Relaxed structures: MnAsO3

In MnAsO3, a fraction x of the Mn atoms was replaced by Ni. Every composition used one cell of 10 atoms with 2 of these sites, and the atoms and the lattice relaxed.

MnAsO3 (R3m), spin-polarized, relaxed in LDA (SIESTA):
{"group": "R3m", "cell": {"a": 5.416, "c": 7.047}, "sites": [["As", "3a", 0, 0, 0.6324], ["Mn", "3a", 0, 0, 0.0085], ["O", "9b", 0.0246, 0.5123, 0.4719]]}

MnNiAs2O6 (R3m), spin-polarized, relaxed in LDA (SIESTA):
{"group": "R3m", "cell": {"a": 5.321, "c": 13.773}, "sites": [["As", "3a", 0, 0, 0.3134], ["As", "3a", 0, 0, 0.8136], ["Mn", "3a", 0, 0, 0.5009], ["Ni", "3a", 0, 0, 0.0053], ["O", "9b", 0.175, 0.35, 0.5688], ["O", "9b", 0.1801, 0.3602, 0.0723]]}

NiAsO3 (R3m), relaxed in PBEsol (VASP):
{"group": "R3m", "cell": {"a": 5.332, "c": 6.831}, "sites": [["As", "3a", 0, 0, 0.6291], ["Ni", "3a", 0, 0, 0.007], ["O", "9b", 0.0254, 0.5127, 0.4735]]}

NiAsO3 (R3m), relaxed in LDA (SIESTA):
{"group": "R3m", "cell": {"a": 5.279, "c": 6.659}, "sites": [["As", "3a", 0, 0, 0.6169], ["Ni", "3a", 0, 0, 0.0097], ["O", "9b", 0.0248, 0.5124, 0.4767]]}
